Orthorhombic V3NiPt from first principles

V3NiPt was built from V3Ni2 (I4/mmm) by replacing 50% of the Ni by Pt in an ordered pattern.

r2SCAN: meta-GGA DFT (VASP), gave the structure
PET-OMat-S: machine-learned potential, relaxed for itself
SOGGA: plane-wave DFT (VASP), relaxed for itself

Computing times, on virtual CPUs of a shared Intel Xeon server
Method | k-points | One run
r2SCAN (VASP) | 13×12×12 | 8.8 min on 16 CPUs
SOGGA (VASP) | 13×12×12 | 3.2 min on 16 CPUs
PET-OMat-S | n/a | under 1 s on 1 CPU
One run is the wall time to compute the 10-atom cell from scratch, at fixed geometry with those k-points, plus any analysis of its bands, orbitals and charges, which differs between methods.

The properties listed below are for a state with no moment on Ni. SOGGA is a GGA for solids, which keeps the gradient expansion to second order. The density of states is a broadened average over interpolated bands, and can be 20% or more from the value at the Fermi level itself. The k-mesh alone changes the proportions of a cell here by 10.6%, so axial ratios and single lattice constants are uncertain by about that much.

data_V3NiPt
_symmetry_space_group_name_H-M 'Cmcm'
_symmetry_Int_Tables_number 63
_cell_length_a 3.643
_cell_length_b 19.612
_cell_length_c 3.639
_cell_angle_alpha 90
_cell_angle_beta 90
_cell_angle_gamma 90
loop_
_atom_site_label
_atom_site_fract_x
_atom_site_fract_y
_atom_site_fract_z
V1 0 0.25 0.75
V2 0 0.5526 0.25
V3 0 0.0527 0.75
Pt1 0 0.3479 0.25
Ni1 0 0.1535 0.25

Formation energy (eV/atom): r2SCAN gives −0.349, PET-OMat-S gives −0.321, SOGGA gives −0.331
Volume per atom (Å³): r2SCAN gives 13.00, PET-OMat-S gives 13.20, SOGGA gives 12.67
Bulk modulus (GPa): PET-OMat-S gives 207
Density of states within 0.4 eV of E_F (states/eV per atom): r2SCAN gives 0.85, SOGGA gives 0.90

It has no band gap in r2SCAN, and the states at the Fermi level are mainly V d.

At 0 K, PET-OMat-S finds no imaginary vibration in a supercell of 40 atoms.